Relaxed structures: Ca2AgIn8

One point defect at a time was put into Ca2AgIn8: Ag vacancy; In interstitial. The perfect cell has 44 atoms. Its lattice was held, and the atoms relaxed.

Ca2AgIn8 (P4/mmm), relaxed in r2SCAN+D4:
{"group": "P4/mmm", "cell": {"a": 4.784, "c": 11.984}, "sites": [["Ag", "1a", 0, 0, 0], ["Ca", "2g", 0, 0, 0.3133], ["In", "2e", 0, 0.5, 0.5], ["In", "2h", 0.5, 0.5, 0.3045], ["In", "4i", 0, 0.5, 0.1305]]}

A neutral Ag vacancy in Ca2AgIn8 (P4/mmm), 44-atom cell, relaxed in r2SCAN:
{"group": "I4/mmm", "cell": {"a": 9.616, "c": 24.041}, "sites": [["Ag", "2b", 0, 0, 0.5], ["Ag", "4c", 0, 0.5, 0], ["Ca", "4e", 0, 0, 0.1591], ["Ca", "4e", 0, 0, 0.343], ["Ca", "8g", 0, 0.5, 0.1554], ["In", "16m", 0.2495, 0.2495, 0.1515], ["In", "16n", 0, 0.2352, 0.0619], ["In", "16n", 0, 0.2513, 0.4349], ["In", "16n", 0, 0.2519, 0.25]]}

A neutral Ag vacancy in Ca2AgIn8 (P4/mmm), 44-atom cell, relaxed in PBEsol:
{"group": "I4/mmm", "cell": {"a": 9.511, "c": 23.853}, "sites": [["Ag", "2b", 0, 0, 0.5], ["Ag", "4c", 0, 0.5, 0], ["Ca", "4e", 0, 0, 0.1588], ["Ca", "4e", 0, 0, 0.3433], ["Ca", "8g", 0, 0.5, 0.1553], ["In", "16m", 0.2495, 0.2495, 0.1531], ["In", "16n", 0, 0.2353, 0.0621], ["In", "16n", 0, 0.2514, 0.4346], ["In", "16n", 0, 0.2516, 0.2501]]}

A neutral Ag vacancy in Ca2AgIn8 (P4/mmm), 44-atom cell, relaxed in r2SCAN+D4:
{"group": "I4/mmm", "cell": {"a": 9.568, "c": 23.967}, "sites": [["Ag", "2b", 0, 0, 0.5], ["Ag", "4c", 0, 0.5, 0], ["Ca", "4e", 0, 0, 0.1591], ["Ca", "4e", 0, 0, 0.343], ["Ca", "8g", 0, 0.5, 0.1554], ["In", "16m", 0.2494, 0.2494, 0.1517], ["In", "16n", 0, 0.2351, 0.0619], ["In", "16n", 0, 0.2512, 0.4348], ["In", "16n", 0, 0.2518, 0.25]]}

A neutral In interstitial in Ca2AgIn8 (P4/mmm), 44-atom cell, relaxed in r2SCAN (doubtful: the result may have an error that comes from the set-up or the analysis):
{"group": "I4mm", "cell": {"a": 9.616, "c": 24.041}, "sites": [["Ag", "8c", 0.2499, 0.2499, 0.2465], ["Ca", "8c", 0.2422, 0.2422, 0.9045], ["Ca", "8c", 0.2427, 0.2427, 0.0886], ["In", "2a", 0, 0, 0.1163], ["In", "2a", 0, 0, 0.4015], ["In", "2a", 0, 0, 0.5914], ["In", "2a", 0, 0, 0.8759], ["In", "2a", 0, 0, 0.9961], ["In", "4b", 0, 0.5, 0.1012], ["In", "4b", 0, 0.5, 0.3922], ["In", "8d", 0, 0.2377, 0.4965], ["In", "8d", 0, 0.2433, 0.6801], ["In", "8d", 0, 0.2436, 0.313], ["In", "8d", 0, 0.2584, 0.185], ["In", "8d", 0, 0.2596, 0.8079], ["In", "8d", 0, 0.3164, 0.9967]]}

A neutral In interstitial in Ca2AgIn8 (P4/mmm), 44-atom cell, relaxed in PBEsol (doubtful: the result may have an error that comes from the set-up or the analysis):
{"group": "I4mm", "cell": {"a": 9.511, "c": 23.853}, "sites": [["Ag", "8c", 0.2498, 0.2498, 0.2465], ["Ca", "8c", 0.242, 0.242, 0.9041], ["Ca", "8c", 0.2432, 0.2432, 0.0891], ["In", "2a", 0, 0, 0.115], ["In", "2a", 0, 0, 0.4021], ["In", "2a", 0, 0, 0.5908], ["In", "2a", 0, 0, 0.8755], ["In", "2a", 0, 0, 0.9952], ["In", "4b", 0, 0.5, 0.1004], ["In", "4b", 0, 0.5, 0.3935], ["In", "8d", 0, 0.238, 0.4964], ["In", "8d", 0, 0.2431, 0.6799], ["In", "8d", 0, 0.2435, 0.3134], ["In", "8d", 0, 0.2586, 0.1848], ["In", "8d", 0, 0.2616, 0.8081], ["In", "8d", 0, 0.3135, 0.997]]}

A neutral In interstitial in Ca2AgIn8 (P4/mmm), 44-atom cell, relaxed in r2SCAN+D4 (doubtful: the result may have an error that comes from the set-up or the analysis):
{"group": "I4mm", "cell": {"a": 9.568, "c": 23.967}, "sites": [["Ag", "8c", 0.2499, 0.2499, 0.7576], ["Ca", "8c", 0.2423, 0.2423, 0.4156], ["Ca", "8c", 0.2425, 0.2425, 0.5997], ["In", "2a", 0, 0, 0.1025], ["In", "2a", 0, 0, 0.3873], ["In", "2a", 0, 0, 0.5073], ["In", "2a", 0, 0, 0.6274], ["In", "2a", 0, 0, 0.9127], ["In", "4b", 0, 0.5, 0.1119], ["In", "4b", 0, 0.5, 0.4036], ["In", "8d", 0, 0.2378, 0.0076], ["In", "8d", 0, 0.2435, 0.1911], ["In", "8d", 0, 0.2437, 0.8242], ["In", "8d", 0, 0.2589, 0.696], ["In", "8d", 0, 0.2597, 0.3192], ["In", "8d", 0, 0.3157, 0.5077]]}
